Relaxed structures: LiAgCO3

The Li and Ag atoms of LiAgCO3 were arranged in different patterns on the sites that they share. All patterns used one cell of 24 atoms with 8 of these sites, and the atoms and the lattice relaxed.

LiAgCO3 (P21), P21 order with 67% unlike pairs, relaxed in PBEsol (VASP):
{"group": "P2_1", "cell": {"a": 3.138, "b": 9.042, "c": 4.846, "beta": 100.14}, "sites": [["Ag", "2a", 0.1886, 0.4216, 0.2273], ["C", "2a", 0.1584, 0.7487, 0.2553], ["Li", "2a", 0.1784, 0.0909, 0.3171], ["O", "2a", 0.0431, 0.22, 0.9959], ["O", "2a", 0.2506, 0.8809, 0.3359], ["O", "2a", 0.2621, 0.6379, 0.4299]]}

LiAgCO3 (P21), P21 order with 67% unlike pairs, relaxed in PBEsol+D3 (SIESTA):
{"group": "P2_1", "cell": {"a": 3.012, "b": 8.973, "c": 4.704, "beta": 93.78}, "sites": [["Ag", "2a", 0.2241, 0.418, 0.2226], ["C", "2a", 0.2198, 0.7493, 0.247], ["Li", "2a", 0.1761, 0.0908, 0.3069], ["O", "2a", 0.0235, 0.7163, 0.9998], ["O", "2a", 0.3105, 0.6408, 0.4298], ["O", "2a", 0.3229, 0.8848, 0.3141]]}

LiAgCO3 (P1), P1 order with 67% unlike pairs, relaxed in PBEsol+D3 (SIESTA) (doubtful: it relaxed to a cell whose proportions differ from the given one's by over 8%):
24
Lattice="-1.5697 -0.0914 -4.253 4.5236 0.0982 -5.9916 -0.2284 -9.2853 0.0312" pbc="T T T"
Ag 2.741 -0.451 -9.31
C 2.667 -6.765 -9.11
Li 2.675 -3.65 -8.801
O 2.652 -5.581 -8.556
O 2.632 -7.823 -8.324
O 1.753 -3.406 -7.084
O 1.649 -1.202 -7.142
C 1.635 -2.298 -6.416
Ag 1.743 -5.388 -6.257
Ag 1.575 -8.716 -6.029
O 4.437 -2.28 -5.959
O 1.483 -2.237 -5.133
O 1.418 -6.999 -4.887
Ag 1.032 -4.043 -3.963
C 1.074 -7.112 -3.629
Li 1.31 -0.93 -3.606
O 0.883 -8.287 -3.121
O 0.952 -6.036 -2.912
O 0.035 -3.554 -1.862
O 0.323 -1.288 -1.911
Li -0.141 -8.443 -1.455
Li -0.119 -5.462 -1.425
C 0.099 -2.391 -1.266
O -0.232 -6.909 -0.151

LiAgCO3 (P1), P1 order with 50% unlike pairs, relaxed in PBEsol (VASP):
24
Lattice="-2.6534 -0.0504 -4.5386 3.8374 -0.1039 -4.8167 0.0606 -9.2633 -0.13" pbc="T T T"
C 1.562 -6.878 -8.39
Li 1.737 -3.912 -8.012
O 1.817 -8.046 -7.865
O 1.935 -5.816 -7.76
O 0.137 -3.518 -6.715
O -0.107 -1.347 -6.512
Ag 3.023 -8.625 -5.974
C 0.271 -2.459 -5.942
Ag 0.275 -5.365 -5.739
Ag 0.153 -8.831 -5.601
O 3.583 -6.734 -4.97
O 0.738 -2.512 -4.763
O -2.501 -2.582 -4.672
O 0.506 -7.068 -4.615
Ag -2.089 -0.662 -3.75
C 0.986 -7.037 -3.388
Li 1.12 -3.907 -3.336
Li 1.039 -0.828 -3.159
O 1.232 -8.153 -2.823
O 1.133 -5.881 -2.842
O -0.438 -3.564 -2.036
O -0.484 -1.329 -1.938
Li -0.427 -5.485 -1.665
C -0.266 -2.475 -1.355

LiAgCO3 (P1), P1 order with 50% unlike pairs, relaxed in PBEsol+D3 (SIESTA) (doubtful: it relaxed to a cell whose proportions differ from the given one's by over 8%):
24
Lattice="-2.7458 -0.0341 -4.6458 3.4115 -0.1969 -4.602 0.2048 -9.2432 -0.1832" pbc="T T T"
Ag 1.15 -0.954 -8.361
C 1.337 -6.997 -8.295
Li 1.389 -4.011 -7.964
O 1.589 -8.164 -7.747
O 1.68 -5.914 -7.669
O -0.204 -3.485 -6.66
O -0.578 -1.325 -6.464
C -0.134 -2.415 -5.888
Ag 2.752 -8.736 -5.766
Ag -0.003 -5.311 -5.654
Ag -0.129 -8.739 -5.62
O 3.509 -6.881 -4.813
O 0.621 -7.026 -4.701
O 3.355 -2.815 -4.692
O 0.324 -2.439 -4.688
C 1.055 -7.022 -3.45
Li 1.067 -3.863 -3.386
Li 0.771 -0.873 -3.201
O 1.281 -8.168 -2.907
O 1.202 -5.871 -2.874
O -0.506 -3.61 -2.059
O -0.709 -1.375 -1.891
Li -0.38 -5.525 -1.643
C -0.426 -2.53 -1.336
